Relaxed structures: MgZn7O8

In MgZn7O8, every Mg atom was replaced by Cu or Cd. Each began in the structure of MgZn7O8, and the atoms and the lattice relaxed within its symmetry.

CuZn7O8 (Amm2), spin-polarized, relaxed in r2SCAN:
{"group": "Amm2", "cell": {"a": 3.281, "b": 13.187, "c": 8.652}, "sites": [["Cu", "2b", 0.5, 0, 0.6119], ["O", "2a", 0, 0, 0.2574], ["O", "2a", 0, 0, 0.7341], ["O", "4d", 0, 0.2468, 0.2531], ["O", "4e", 0.5, 0.1213, 0.9946], ["O", "4e", 0.5, 0.1309, 0.5098], ["Zn", "2b", 0.5, 0, 0.1277], ["Zn", "4d", 0, 0.1225, 0.8651], ["Zn", "4d", 0, 0.1252, 0.3844], ["Zn", "4e", 0.5, 0.2424, 0.1274]]}

CdZn7O8 (Amm2), relaxed in r2SCAN:
{"group": "Amm2", "cell": {"a": 3.253, "b": 13.068, "c": 9.233}, "sites": [["Cd", "2b", 0.5, 0, 0.6216], ["O", "2a", 0, 0, 0.2499], ["O", "2a", 0, 0, 0.7764], ["O", "4d", 0, 0.2431, 0.7469], ["O", "4e", 0.5, 0.1262, 0.0089], ["O", "4e", 0.5, 0.1349, 0.4829], ["Zn", "2b", 0.5, 0, 0.1261], ["Zn", "4d", 0, 0.1274, 0.8866], ["Zn", "4d", 0, 0.1292, 0.3626], ["Zn", "4e", 0.5, 0.2474, 0.6251]]}

CdZn7O8 (Amm2), held on the lattice of MgZn7O8, relaxed in PBEsol:
{"group": "Amm2", "cell": {"a": 3.223, "b": 12.874, "c": 9.081}, "sites": [["Cd", "2b", 0.5, 0, 0.6215], ["O", "2a", 0, 0, 0.2492], ["O", "2a", 0, 0, 0.7765], ["O", "4d", 0, 0.2426, 0.7466], ["O", "4e", 0.5, 0.1265, 0.0091], ["O", "4e", 0.5, 0.1348, 0.4819], ["Zn", "2b", 0.5, 0, 0.1261], ["Zn", "4d", 0, 0.1277, 0.8876], ["Zn", "4d", 0, 0.129, 0.3622], ["Zn", "4e", 0.5, 0.2467, 0.6259]]}

CdZn7O8 (Amm2), held on the lattice of MgZn7O8, relaxed in r2SCAN:
{"group": "Amm2", "cell": {"a": 3.224, "b": 12.881, "c": 9.091}, "sites": [["Cd", "2b", 0.5, 0, 0.6216], ["O", "2a", 0, 0, 0.2493], ["O", "2a", 0, 0, 0.7771], ["O", "4d", 0, 0.2422, 0.7464], ["O", "4e", 0.5, 0.1266, 0.0096], ["O", "4e", 0.5, 0.1349, 0.4814], ["Zn", "2b", 0.5, 0, 0.1263], ["Zn", "4d", 0, 0.1277, 0.8881], ["Zn", "4d", 0, 0.1293, 0.3616], ["Zn", "4e", 0.5, 0.2465, 0.6257]]}
